Ba2SrCa3Hg4 (Pm)

Ba2SrCa3Hg4 was derived from Sr3Ca3Hg4 (Amm2; itself made from Ca3Hg2 by substitution) by replacing 66.7% of the Sr by Ba in an ordered pattern.

We optimised the atoms and lattice with plane-wave PBEsol in VASP, keeping the symmetry. For comparison we relaxed it with the machine-learned potential MACE-MPA-0.

Computing times, on virtual CPUs of a shared server
Method | k-points | One run
PBEsol (VASP) | 8×4×4 | 2.6 min on 6 CPUs
MACE-MPA-0 | n/a | under 1 s on 1 CPU
One run is the wall time to compute the 10-atom cell from scratch, at fixed geometry with those k-points, plus any analysis of its bands, orbitals and charges, which differs between methods.

The density of states is a broadened average over interpolated bands, and can be 20% or more from the value at the Fermi level itself.

Property | Method and value
Formation energy (eV/atom) | PBEsol gives −0.462, MACE-MPA-0 gives −0.434
Volume per atom (Å³) | PBEsol gives 34.25, MACE-MPA-0 gives 35.98
Bulk modulus (GPa) | MACE-MPA-0 gives 23
Density of states within 0.4 eV of E_F (states/eV per atom) | PBEsol gives 0.92

It has no band gap in PBEsol.

At 0 K, MACE-MPA-0 finds no imaginary vibration in a supercell of 80 atoms. Its PBEsol energy of mixing from Sr3Ca3Hg4 and Ba3Ca3Hg4 in the Amm2 structure is +4 meV/atom.

The crystal is monoclinic, Pm (No. 6), with a = 8.642 Å, b = 4.351 Å, c = 9.109 Å, β = 90.9°. Its sites are Ca 1a (0.993, 0, 0.525), 1a (0.496, 0, 0.989), 1b (0.155, 1/2, 0.836); Ba 1b (0.339, 1/2, 0.342), 1b (0.854, 1/2, 0.159); Sr 1b (0.650, 1/2, 0.664); Hg 1a (0.154, 0, 0.101), 1a (0.647, 0, 0.374), 1a (0.347, 0, 0.656), 1a (0.866, 0, 0.854).